Relaxed structures: MnCO3

Shear strain was applied to MnCO3 between [0001] and [11-20]. The strain is the decrease of the right angle between them, in hundredths of a radian. Indices refer to the conventional cell of the ordered crystal (R-3c). Only the atoms relaxed in the strained cells.

MnCO3 (R-3c), +1.5% shear strain between [0001] and [11-20], spin-polarized, not the ground state, relaxed in PBE (Quantum ESPRESSO):
{"group": "P-1", "cell": {"a": 4.805, "b": 4.805, "c": 5.919, "alpha": 89.62, "beta": 66.47, "gamma": 60.0}, "sites": [["C", "2i", 0.4997, 0.2497, 0.75], ["Mn", "1a", 0, 0, 0], ["Mn", "1g", 0, 0.5, 0.5], ["O", "2i", 0.2304, 0.5193, 0.7501], ["O", "2i", 0.2308, 0.7501, 0.2501], ["O", "2i", 0.4999, 0.9805, 0.7499]]}

MnCO3 (R-3c), +3% shear strain between [0001] and [11-20], spin-polarized, not the ground state, relaxed in PBE (Quantum ESPRESSO):
{"group": "P-1", "cell": {"a": 4.805, "b": 4.805, "c": 5.887, "alpha": 89.23, "beta": 66.75, "gamma": 60.01}, "sites": [["C", "2i", 0.4994, 0.2495, 0.75], ["Mn", "1a", 0, 0, 0], ["Mn", "1g", 0, 0.5, 0.5], ["O", "2i", 0.2303, 0.5193, 0.7503], ["O", "2i", 0.2309, 0.7502, 0.2502], ["O", "2i", 0.4998, 0.9803, 0.7499]]}

MnCO3 (R-3c), +4.5% shear strain between [0001] and [11-20], spin-polarized, not the ground state, relaxed in PBE (Quantum ESPRESSO):
{"group": "P-1", "cell": {"a": 4.805, "b": 4.805, "c": 5.856, "alpha": 88.85, "beta": 67.04, "gamma": 60.01}, "sites": [["C", "2i", 0.4991, 0.2493, 0.75], ["Mn", "1a", 0, 0, 0], ["Mn", "1g", 0, 0.5, 0.5], ["O", "2i", 0.2301, 0.5193, 0.7505], ["O", "2i", 0.2311, 0.7502, 0.2504], ["O", "2i", 0.4996, 0.9803, 0.7499]]}
